Relaxed structures: NaErSe2

In NaErSe2, every Er atom was replaced by Sb, Lu or Bi. Each began in the structure of NaErSe2, and the atoms and the lattice relaxed within its symmetry.

NaErSe2 (R-3m), spin-polarized, relaxed in PBEsol:
{"group": "R-3m", "cell": {"a": 4.092, "c": 20.446}, "sites": [["Er", "3b", 0, 0, 0.5], ["Na", "3a", 0, 0, 0], ["Se", "6c", 0, 0, 0.2428]]}

NaErSe2 (R-3m), spin-polarized, relaxed in r2SCAN:
{"group": "R-3m", "cell": {"a": 4.11, "c": 20.633}, "sites": [["Er", "3b", 0, 0, 0.5], ["Na", "3a", 0, 0, 0], ["Se", "6c", 0, 0, 0.2429]]}

NaErSe2 (R-3m), spin-polarized, relaxed in HSE06:
{"group": "R-3m", "cell": {"a": 4.11, "c": 20.817}, "sites": [["Er", "3b", 0, 0, 0.5], ["Na", "3a", 0, 0, 0], ["Se", "6c", 0, 0, 0.2427]]}

NaErSe2 (R-3m), spin-polarized, relaxed in HSE12s:
{"group": "R-3m", "cell": {"a": 4.111, "c": 20.834}, "sites": [["Er", "3b", 0, 0, 0.5], ["Na", "3a", 0, 0, 0], ["Se", "6c", 0, 0, 0.2427]]}

NaSbSe2 (R-3m), relaxed in HSE12s:
{"group": "R-3m", "cell": {"a": 4.107, "c": 21.152}, "sites": [["Na", "3a", 0, 0, 0], ["Sb", "3b", 0, 0, 0.5], ["Se", "6c", 0, 0, 0.2435]]}

NaLuSe2 (R-3m), relaxed in HSE12s:
{"group": "R-3m", "cell": {"a": 4.064, "c": 20.859}, "sites": [["Lu", "3b", 0, 0, 0.5], ["Na", "3a", 0, 0, 0], ["Se", "6c", 0, 0, 0.2421]]}

NaBiSe2 (R-3m), relaxed in HSE12s:
{"group": "R-3m", "cell": {"a": 4.187, "c": 21.223}, "sites": [["Bi", "3b", 0, 0, 0.5], ["Na", "3a", 0, 0, 0], ["Se", "6c", 0, 0, 0.2455]]}

NaBiSe2 (R-3m), held on the lattice of NaErSe2, relaxed in PBEsol:
{"group": "R-3m", "cell": {"a": 4.092, "c": 20.446}, "sites": [["Bi", "3b", 0, 0, 0.5], ["Na", "3a", 0, 0, 0], ["Se", "6c", 0, 0, 0.2493]]}

NaBiSe2 (R-3m), held on the lattice of NaErSe2, relaxed in r2SCAN:
{"group": "R-3m", "cell": {"a": 4.11, "c": 20.632}, "sites": [["Bi", "3b", 0, 0, 0.5], ["Na", "3a", 0, 0, 0], ["Se", "6c", 0, 0, 0.2492]]}

NaBiSe2 (R-3m), held on the lattice of NaErSe2, relaxed in HSE06:
{"group": "R-3m", "cell": {"a": 4.11, "c": 20.819}, "sites": [["Bi", "3b", 0, 0, 0.5], ["Na", "3a", 0, 0, 0], ["Se", "6c", 0, 0, 0.2479]]}

NaBiSe2 (R-3m), held on the lattice of NaErSe2, relaxed in HSE12s:
{"group": "R-3m", "cell": {"a": 4.111, "c": 20.834}, "sites": [["Bi", "3b", 0, 0, 0.5], ["Na", "3a", 0, 0, 0], ["Se", "6c", 0, 0, 0.2476]]}
